Relaxed structures: FeH

Films of FeH with (11-20) faces were cut to different thicknesses. Each has the bulk's composition, and bare surfaces. The in-plane lattice was held at the bulk's, and all atoms relaxed.

FeH (P63/mmc), spin-polarized, relaxed in r2SCAN:
{"group": "P6_3/mmc", "cell": {"a": 2.632, "c": 9.101}, "sites": [["Fe", "2a", 0, 0, 0], ["Fe", "2c", "1/3", "2/3", 0.25], ["H", "4f", "1/3", "2/3", 0.6219]]}

FeH (P63/mmc), spin-polarized, relaxed in PBEsol:
{"group": "P6_3/mmc", "cell": {"a": 2.612, "c": 8.492}, "sites": [["Fe", "2a", 0, 0, 0], ["Fe", "2c", "1/3", "2/3", 0.25], ["H", "4f", "1/3", "2/3", 0.6204]]}

The (11-20) surface of FeH (P63/mmc), 3.9 Å film, spin-polarized, relaxed in r2SCAN:
24
Lattice="9.107 0 0 0 4.5579 0 0 0 15.6117" pbc="T T F"
Fe 6.83 0.626 6.65
H 1.083 0.837 6.579
H 3.471 0.837 6.579
H 5.636 3.721 6.579
H 8.024 3.721 6.579
Fe 2.277 3.932 6.65
Fe 0 2.279 6.656
Fe 4.553 2.279 6.656
Fe 0 0 7.806
Fe 4.553 0 7.806
H 5.67 1.448 7.806
H 7.99 1.448 7.806
Fe 2.277 1.672 7.806
Fe 6.83 2.886 7.806
H 1.117 3.11 7.806
H 3.436 3.11 7.806
Fe 6.83 0.626 8.962
H 1.083 0.837 9.033
H 3.471 0.837 9.033
Fe 0 2.279 8.955
Fe 4.553 2.279 8.955
H 5.636 3.721 9.033
H 8.024 3.721 9.033
Fe 2.277 3.932 8.962

The (11-20) surface of FeH (P63/mmc), 3.9 Å film, spin-polarized, relaxed in PBEsol:
24
Lattice="8.4924 0 0 0 4.5236 0 0 0 15.6117" pbc="T T F"
Fe 6.369 0.709 6.615
H 1.024 0.801 6.599
H 3.222 0.801 6.599
Fe 0 2.262 6.649
Fe 4.246 2.262 6.649
H 5.27 3.723 6.599
H 7.468 3.723 6.599
Fe 2.123 3.815 6.615
Fe 0 0 7.806
Fe 4.246 0 7.806
H 5.323 1.521 7.806
H 7.416 1.521 7.806
Fe 2.123 1.552 7.806
H 1.077 3.003 7.806
H 3.169 3.003 7.806
Fe 6.369 2.972 7.806
Fe 6.369 0.709 8.997
H 1.024 0.801 9.013
H 3.222 0.801 9.013
Fe 0 2.262 8.963
Fe 4.246 2.262 8.963
H 5.27 3.723 9.013
H 7.468 3.723 9.013
Fe 2.123 3.815 8.997

The (11-20) surface of FeH (P63/mmc), 5.2 Å film, spin-polarized, relaxed in r2SCAN:
32
Lattice="9.107 0 0 0 4.5579 0 0 0 16.9176" pbc="T T F"
H 1.077 0.845 6.45
H 3.477 0.845 6.45
H 5.63 3.713 6.45
H 8.03 3.713 6.45
Fe 6.83 0.585 6.724
Fe 0 2.279 6.715
Fe 4.553 2.279 6.715
Fe 2.277 3.972 6.724
Fe 0 0 7.645
Fe 4.553 0 7.645
Fe 2.277 1.666 7.623
Fe 6.83 2.892 7.623
H 5.671 1.446 7.786
H 7.989 1.446 7.786
H 1.118 3.112 7.786
H 3.436 3.112 7.786
H 1.118 0.833 9.132
H 3.436 0.833 9.132
H 5.671 3.725 9.132
H 7.989 3.725 9.132
Fe 6.83 0.613 9.294
Fe 0 2.279 9.273
Fe 4.553 2.279 9.273
Fe 2.277 3.945 9.294
Fe 0 0 10.202
Fe 4.553 0 10.202
Fe 2.277 1.693 10.194
Fe 6.83 2.864 10.194
H 5.63 1.434 10.468
H 8.03 1.434 10.468
H 1.077 3.124 10.468
H 3.477 3.124 10.468

The (11-20) surface of FeH (P63/mmc), 5.2 Å film, spin-polarized, relaxed in PBEsol:
32
Lattice="8.4924 0 0 0 4.5236 0 0 0 16.9176" pbc="T T F"
H 1.006 0.78 6.497
H 3.24 0.78 6.497
H 5.252 3.744 6.497
H 7.487 3.744 6.497
Fe 6.369 0.798 6.644
Fe 2.123 3.726 6.644
Fe 0 2.262 6.665
Fe 4.246 2.262 6.665
Fe 0 0 7.679
Fe 4.246 0 7.679
Fe 2.123 1.499 7.704
Fe 6.369 3.025 7.704
H 5.274 1.511 7.919
H 7.464 1.511 7.919
H 1.028 3.013 7.919
H 3.218 3.013 7.919
H 1.028 0.751 8.998
H 3.218 0.751 8.998
H 5.274 3.773 8.998
H 7.464 3.773 8.998
Fe 6.369 0.763 9.214
Fe 0 2.262 9.238
Fe 4.246 2.262 9.238
Fe 2.123 3.761 9.214
Fe 0 0 10.252
Fe 4.246 0 10.252
Fe 2.123 1.464 10.274
Fe 6.369 3.06 10.274
H 5.252 1.482 10.42
H 7.487 1.482 10.42
H 1.006 3.042 10.42
H 3.24 3.042 10.42

The (11-20) surface of FeH (P63/mmc), 6.5 Å film, spin-polarized, relaxed in r2SCAN:
40
Lattice="9.107 0 0 0 4.5579 0 0 0 18.2234" pbc="T T F"
H 1.077 0.825 6.493
H 3.476 0.825 6.493
H 5.631 3.733 6.493
H 8.03 3.733 6.493
Fe 6.83 0.619 6.675
Fe 0 2.279 6.694
Fe 4.553 2.279 6.694
Fe 2.277 3.939 6.675
Fe 0 0 7.709
Fe 4.553 0 7.709
Fe 2.277 1.601 7.67
Fe 6.83 2.957 7.67
H 5.689 1.478 7.812
H 7.972 1.478 7.812
H 1.135 3.08 7.812
H 3.418 3.08 7.812
Fe 6.83 0.699 9.112
H 1.112 0.785 9.112
H 3.442 0.785 9.112
Fe 0 2.279 9.112
Fe 4.553 2.279 9.112
H 5.665 3.773 9.112
H 7.995 3.773 9.112
Fe 2.277 3.858 9.112
H 5.689 1.478 10.411
H 7.972 1.478 10.411
H 1.135 3.08 10.411
H 3.418 3.08 10.411
Fe 0 0 10.514
Fe 4.553 0 10.514
Fe 2.277 1.601 10.553
Fe 6.83 2.957 10.553
Fe 6.83 0.619 11.548
Fe 0 2.279 11.53
Fe 4.553 2.279 11.53
Fe 2.277 3.939 11.548
H 1.077 0.825 11.731
H 3.476 0.825 11.731
H 5.631 3.733 11.731
H 8.03 3.733 11.731

The (11-20) surface of FeH (P63/mmc), 6.5 Å film, spin-polarized, relaxed in PBEsol:
40
Lattice="8.4924 0 0 0 4.5236 0 0 0 18.2234" pbc="T T F"
H 1.015 0.784 6.546
H 3.231 0.784 6.546
H 5.262 3.739 6.546
H 7.477 3.739 6.546
Fe 6.369 0.776 6.606
Fe 0 2.262 6.618
Fe 4.246 2.262 6.618
Fe 2.123 3.748 6.606
Fe 0 0 7.723
Fe 4.246 0 7.723
Fe 2.123 1.524 7.73
Fe 6.369 3 7.73
H 5.272 1.506 7.877
H 7.467 1.506 7.877
H 1.025 3.017 7.877
H 3.221 3.017 7.877
Fe 6.369 0.737 9.112
H 1.018 0.769 9.112
H 3.228 0.769 9.112
Fe 0 2.262 9.112
Fe 4.246 2.262 9.112
Fe 2.123 3.786 9.112
H 5.265 3.755 9.112
H 7.474 3.755 9.112
H 5.272 1.506 10.347
H 7.467 1.506 10.347
H 1.025 3.017 10.347
H 3.221 3.017 10.347
Fe 0 0 10.501
Fe 4.246 0 10.501
Fe 2.123 1.524 10.494
Fe 6.369 3 10.494
Fe 6.369 0.776 11.617
Fe 0 2.262 11.605
Fe 4.246 2.262 11.605
Fe 2.123 3.748 11.617
H 1.015 0.784 11.678
H 3.231 0.784 11.678
H 5.262 3.739 11.678
H 7.477 3.739 11.678
